Relaxed structures: SiGe

In SiGe, one Si atom in 14 (site 6 of 7) was replaced by Ga or Bi. All runs used one cell of 28 atoms, in which the atoms and the lattice relaxed.

Ga substituting for Si (site 6 of 7) in SiGe (P1), 1 in 14, relaxed in r2SCAN (VASP):
28
Lattice="6.5106 1.9551 -0.0167 -0.0009 7.8235 0.0021 -1.2143 -3.9085 11.7805" pbc="T T T"
Ge 5.882 3.924 1.227
Ge 5.881 7.81 1.238
Si 3.522 3.915 1.723
Si 3.526 7.819 1.751
Si 2.937 1.96 2.931
Si 2.934 5.862 2.943
Si 0.613 1.953 3.305
Si 0.602 5.87 3.323
Ge 0.03 0.01 4.565
Ge 0.037 3.901 4.592
Ge 4.133 1.958 5.028
Ge 4.131 5.863 5.041
Si 3.567 0.002 6.29
Si 3.519 3.908 6.306
Ga 1.221 0.001 6.677
Si 1.198 3.913 6.708
Ge 0.595 -1.961 7.987
Ge 0.578 1.966 7.978
Ge 4.702 -0.013 8.405
Ge 4.687 3.931 8.412
Si 4.129 1.957 9.669
Si 4.114 5.873 9.701
Ge 1.762 -1.969 10.125
Ge 1.769 1.978 10.105
Ge 1.121 0.011 11.409
Ge 1.122 3.911 11.451
Si 5.257 1.962 11.728
Si 5.255 -1.956 11.757

Ga substituting for Si (site 6 of 7) in SiGe (P1), 1 in 14, relaxed in PBEsol (GPAW):
28
Lattice="6.5234 1.9591 -0.016 -0.001 7.8397 0.0024 -1.2155 -3.9161 11.8037" pbc="T T T"
Ge 5.89 3.935 1.226
Ge 5.889 7.823 1.24
Si 3.526 3.924 1.731
Si 3.531 7.835 1.764
Si 2.943 1.965 2.937
Si 2.938 5.873 2.952
Si 0.617 1.958 3.303
Si 0.604 5.88 3.326
Ge 0.03 0.012 4.566
Ge 0.042 3.906 4.601
Ge 4.144 1.965 5.036
Ge 4.145 5.873 5.051
Si 3.584 0.001 6.3
Si 3.525 3.917 6.319
Ga 1.221 0.003 6.688
Si 1.204 3.922 6.722
Ge 0.6 -1.965 8.006
Ge 0.58 1.972 7.997
Ge 4.715 -0.015 8.423
Ge 4.697 3.943 8.429
Si 4.139 1.962 9.685
Si 4.12 5.886 9.725
Ge 1.774 1.984 10.128
Ge 1.764 -1.975 10.151
Ge 1.123 0.012 11.434
Ge 1.124 3.917 11.482
Si 5.265 1.968 11.745
Si 5.263 -1.96 11.782

Bi substituting for Si (site 6 of 7) in SiGe (P1), 1 in 14, relaxed in r2SCAN (VASP):
28
Lattice="6.5317 1.9613 -0.0019 -0.0302 7.9449 -0.0161 -1.17 -3.992 11.8183" pbc="T T T"
Si 6.497 1.955 0.005
Ge 5.891 3.969 1.203
Ge 5.88 7.899 1.219
Si 3.528 3.967 1.728
Si 3.529 7.921 1.776
Si 2.951 1.979 2.913
Si 2.946 5.935 2.935
Si 0.628 2.019 3.25
Si 0.607 5.915 3.277
Ge -0.068 0.01 4.317
Ge 0.047 3.95 4.575
Ge 4.118 1.994 5.021
Ge 4.155 5.903 5.027
Si 3.792 -0.029 6.275
Si 3.556 3.955 6.324
Bi 1.185 -0.023 6.724
Si 1.23 3.952 6.686
Ge 0.558 2.196 8.123
Ge 0.602 -2.241 8.157
Ge 4.724 -0.065 8.486
Ge 4.673 3.969 8.458
Si 4.182 1.957 9.698
Si 4.131 5.917 9.754
Ge 1.827 1.983 10.199
Ge 1.825 -2.049 10.254
Ge 1.152 -0.021 11.45
Ge 1.155 3.928 11.525
Si 5.3 1.949 11.759

Bi substituting for Si (site 6 of 7) in SiGe (P1), 1 in 14, relaxed in PBEsol (GPAW):
28
Lattice="6.5406 1.9724 0.0052 -0.0232 7.9662 -0.0242 -1.1583 -4.0158 11.8358" pbc="T T T"
Si 6.505 1.965 0.014
Ge 5.901 3.983 1.209
Ge 5.893 7.926 1.22
Si 3.535 3.978 1.735
Si 3.54 7.942 1.781
Si 2.963 1.986 2.916
Si 2.956 5.951 2.935
Si 0.639 2.025 3.25
Si 0.618 5.924 3.274
Ge -0.062 0.008 4.321
Ge 0.054 3.958 4.576
Ge 4.126 2 5.031
Ge 4.166 5.913 5.031
Si 3.806 -0.03 6.288
Si 3.573 3.964 6.335
Bi 1.196 -0.029 6.726
Si 1.247 3.954 6.684
Ge 0.575 2.19 8.132
Ge 0.62 -2.245 8.167
Ge 4.742 -0.072 8.503
Ge 4.691 3.97 8.473
Si 4.205 1.954 9.716
Si 4.162 5.927 9.77
Ge 1.846 1.976 10.216
Ge 1.841 -2.061 10.276
Ge 1.168 -0.029 11.471
Ge 1.177 3.929 11.538
Si 5.319 1.944 11.781
